Relaxed structures: PtTe2

The amount of Nb in PtTe2 was varied, by putting it in place of one Pt atom in cells of 54, 27 and 18 atoms. In each cell the atoms and the lattice relaxed.

Nb substituting for Pt in PtTe2 (P-3m1), 5.56% Nb, relaxed in r2SCAN (our DFT code):
{"group": "R-3m", "cell": {"a": 12.128, "c": 33.447}, "sites": [["Nb", "3a", 0, 0, 0], ["Pt", "3b", 0, 0, 0.5], ["Pt", "6c", 0, 0, 0.1647], ["Pt", "6c", 0, 0, 0.3325], ["Pt", "18f", 0, 0.3357, 0], ["Pt", "18g", 0, 0.3331, 0.5], ["Te", "18h", 0.1058, 0.5529, 0.6231], ["Te", "18h", 0.1095, 0.5548, 0.7916], ["Te", "18h", 0.1097, 0.2194, 0.7933], ["Te", "18h", 0.1107, 0.2214, 0.6261], ["Te", "18h", 0.111, 0.5555, 0.1257], ["Te", "18h", 0.111, 0.222, 0.2919]]}

Nb substituting for Pt in PtTe2 (P-3m1), 5.56% Nb, relaxed in PBEsol (our DFT code):
{"group": "R-3m", "cell": {"a": 12.111, "c": 31.224}, "sites": [["Nb", "3a", 0, 0, 0], ["Pt", "3b", 0, 0, 0.5], ["Pt", "6c", 0, 0, 0.165], ["Pt", "6c", 0, 0, 0.3325], ["Pt", "18f", 0, 0.3351, 0], ["Pt", "18g", 0, 0.3327, 0.5], ["Te", "18h", 0.1072, 0.5536, 0.6211], ["Te", "18h", 0.1096, 0.5548, 0.7896], ["Te", "18h", 0.1099, 0.2197, 0.7909], ["Te", "18h", 0.1108, 0.2216, 0.2893], ["Te", "18h", 0.111, 0.222, 0.6237], ["Te", "18h", 0.1111, 0.2222, 0.4565]]}

Nb substituting for Pt in PtTe2 (P-3m1), 5.56% Nb, relaxed in HSE06 (our DFT code):
{"group": "R-3m", "cell": {"a": 12.093, "c": 32.791}, "sites": [["Nb", "3a", 0, 0, 0], ["Pt", "3b", 0, 0, 0.5], ["Pt", "6c", 0, 0, 0.1645], ["Pt", "6c", 0, 0, 0.3324], ["Pt", "18f", 0, 0.3358, 0], ["Pt", "18g", 0, 0.3331, 0.5], ["Te", "18h", 0.1054, 0.5527, 0.6228], ["Te", "18h", 0.1096, 0.5548, 0.7912], ["Te", "18h", 0.1096, 0.2192, 0.7932], ["Te", "18h", 0.1107, 0.2215, 0.6259], ["Te", "18h", 0.1109, 0.5555, 0.1256], ["Te", "18h", 0.111, 0.2221, 0.2915]]}

Nb substituting for Pt in PtTe2 (P-3m1), 11.1% Nb, relaxed in r2SCAN (our DFT code):
27
Lattice="5.9363 -3.5551 5.8593 0.1107 -6.9186 -5.8593 5.9872 3.4567 -5.9842" pbc="T T T"
Te 5.982 -5.874 -7.275
Te 10.075 -5.841 -7.321
Te 7.948 -2.381 -7.331
Te 3.939 -2.337 -7.275
Te 6.015 1.191 -7.321
Pt 8.07 -6.985 -5.902
Nb 0.602 -6.622 -5.897
Pt 5.963 -3.527 -5.937
Pt 9.941 -3.511 -5.92
Pt 7.966 -0.09 -5.92
Pt 4.022 0.027 -5.902
Te 3.945 -4.692 -4.584
Te 7.972 -4.676 -4.534
Te 5.972 -1.212 -4.534
Te 8.086 -9.283 -2.041
Te 5.93 -5.83 -1.367
Te 3.952 -2.403 -1.367
Te 7.941 -2.385 -1.39
Pt 7.896 -7.114 -0.08
Pt 3.823 -0.059 -0.08
Pt 5.966 -3.525 0.045
Te 10.13 -1.121 1.221
Te 3.975 -4.674 1.448
Te 7.978 -4.68 1.41
Te 5.972 -1.205 1.41
Te 5.974 -8.062 1.552
Te 2.04 -1.25 1.552

Nb substituting for Pt in PtTe2 (P-3m1), 11.1% Nb, relaxed in PBEsol (our DFT code) (doubtful: it relaxed to a cell whose proportions differ from the given one's by over 8%):
27
Lattice="5.9566 -3.5539 5.3395 0.0995 -6.9355 -5.3395 5.9597 3.4408 -5.4136" pbc="T T T"
Te 2.187 -5.717 -7.183
Te 7.929 -2.402 -6.755
Te 5.971 -5.882 -6.735
Te 10.16 -5.891 -6.689
Te 3.936 -2.358 -6.735
Te 6.023 1.274 -6.689
Pt 8.061 -7.007 -5.385
Pt 5.935 -3.553 -5.378
Pt 9.917 -3.54 -5.346
Pt 7.938 -0.111 -5.346
Nb 0.631 -6.616 -5.247
Te 3.931 -4.71 -4.001
Te 7.943 -4.718 -4.003
Te 5.931 -1.233 -4.003
Te 5.922 -5.876 -1.383
Te 3.918 -2.403 -1.383
Te 7.966 -2.381 -1.397
Pt 7.884 -7.16 -0.055
Pt 3.786 -0.062 -0.055
Pt 5.95 -3.545 -0.026
Pt 9.964 -3.539 -0.046
Te 10.154 -1.117 1.236
Te 7.954 -4.755 1.296
Te 5.904 -1.204 1.296
Te 3.98 -4.682 1.415
Te 5.915 -8.054 1.6
Te 2.027 -1.321 1.6

Nb substituting for Pt in PtTe2 (P-3m1), 11.1% Nb, relaxed in HSE06 (our DFT code):
27
Lattice="5.9152 -3.545 5.8211 0.1125 -6.8953 -5.8211 5.9478 3.4339 -5.9345" pbc="T T T"
Te 10.036 -5.832 -7.266
Te 7.901 -2.386 -7.274
Te 5.984 1.186 -7.266
Te 5.946 -5.868 -7.206
Te 3.907 -2.337 -7.206
Pt 8.04 -6.968 -5.853
Nb 0.623 -6.588 -5.858
Pt 5.923 -3.528 -5.89
Pt 9.886 -3.513 -5.878
Pt 7.917 -0.103 -5.878
Pt 4.002 0.026 -5.853
Te 3.908 -4.691 -4.559
Te 7.926 -4.669 -4.508
Te 5.936 -1.223 -4.508
Te 7.908 -2.382 -1.359
Te 5.911 -5.806 -1.342
Te 3.944 -2.399 -1.342
Pt 7.854 -7.097 -0.07
Pt 3.798 -0.07 -0.07
Pt 5.942 -3.517 0.059
Te 10.101 -1.115 1.208
Te 3.952 -4.666 1.43
Te 7.943 -4.655 1.422
Te 5.957 -1.214 1.422
Te 5.944 -8.039 1.536
Te 2.026 -1.254 1.536
Te 7.928 -2.37 3.746

Nb substituting for Pt in PtTe2 (P-3m1), 16.7% Nb, relaxed in r2SCAN (our DFT code):
18
Lattice="5.9033 -3.4083 0.0961 -0.075 -6.9465 0.0481 -0.1212 0.07 -12.0102" pbc="T T T"
Nb 5.447 -3.146 -11.904
Te 1.882 -1.088 -10.629
Te 3.849 -4.687 -10.374
Te 0.004 -4.53 -10.422
Te 1.792 -5.707 -7.306
Te 5.762 -5.647 -7.258
Te 3.811 -2.201 -7.342
Pt 3.758 -6.838 -5.89
Pt 1.822 -3.376 -5.938
Pt 5.771 -3.333 -5.894
Te 1.825 -1.055 -4.576
Te 5.731 -7.971 -4.461
Te 3.79 -4.518 -4.509
Te 3.911 -2.259 -1.757
Te 2.043 -5.846 -1.282
Te 0.105 -2.386 -1.33
Pt 2.163 -3.478 0.049
Pt 4.017 -7.082 0.097

Nb substituting for Pt in PtTe2 (P-3m1), 16.7% Nb, relaxed in PBEsol (our DFT code) (doubtful: it relaxed to a cell whose proportions differ from the given one's by over 8%):
18
Lattice="5.8734 -3.391 0.0999 -0.091 -6.9396 0.0499 -0.1383 0.0799 -11.0238" pbc="T T T"
Pt 3.833 -6.999 -10.896
Pt 2.012 -3.371 -10.946
Nb 5.382 -3.109 -10.902
Te 1.799 -1.04 -9.621
Te 3.805 -4.685 -9.39
Te -0.005 -4.503 -9.44
Te 3.798 -2.194 -6.876
Te 1.774 -5.713 -6.811
Te 5.743 -5.621 -6.761
Pt 1.826 -3.373 -5.47
Pt 3.742 -6.836 -5.42
Pt 5.742 -3.316 -5.423
Te 3.781 -4.523 -4.051
Te 1.814 -1.049 -4.124
Te 5.716 -7.954 -4.001
Te 3.859 -2.229 -1.71
Te 0.073 -2.338 -1.281
Te 1.969 -5.835 -1.231

Nb substituting for Pt in PtTe2 (P-3m1), 16.7% Nb, relaxed in LDA (VASP) (doubtful: it relaxed to a cell whose proportions differ from the given one's by over 8%):
18
Lattice="5.8498 -3.3774 0.0955 -0.0907 -6.9119 0.0477 -0.1328 0.0767 -10.8857" pbc="T T T"
Pt 3.818 -6.971 -10.764
Pt 2.004 -3.357 -10.812
Nb 5.366 -3.099 -10.769
Te 1.791 -1.035 -9.486
Te 3.793 -4.668 -9.266
Te -0.003 -4.487 -9.314
Te 3.788 -2.188 -6.806
Te 1.773 -5.695 -6.742
Te 5.727 -5.602 -6.694
Pt 3.735 -6.814 -5.353
Pt 1.827 -3.363 -5.401
Pt 5.725 -3.307 -5.356
Te 1.812 -1.047 -4.056
Te 3.774 -4.512 -3.986
Te 5.703 -7.926 -3.938
Te 3.84 -2.218 -1.699
Te 0.065 -2.321 -1.282
Te 1.95 -5.809 -1.235

Nb substituting for Pt in PtTe2 (P-3m1), 16.7% Nb, relaxed in HSE06 (our DFT code):
18
Lattice="5.8725 -3.3905 0.0957 -0.0817 -6.9225 0.0479 -0.1219 0.0704 -11.8536" pbc="T T T"
Nb 5.412 -3.126 -11.741
Te 1.863 -1.077 -10.491
Te 0.014 -4.512 -10.287
Te 3.832 -4.68 -10.239
Te 1.775 -5.683 -7.212
Te 5.726 -5.62 -7.164
Te 3.787 -2.188 -7.248
Pt 1.809 -3.362 -5.86
Pt 3.733 -6.81 -5.812
Pt 5.739 -3.315 -5.817
Te 1.816 -1.05 -4.514
Te 5.698 -7.938 -4.399
Te 3.769 -4.499 -4.447
Te 3.89 -2.247 -1.749
Te 2.023 -5.823 -1.259
Te 0.099 -2.374 -1.307
Pt 2.151 -3.46 0.048
Pt 3.989 -7.057 0.096
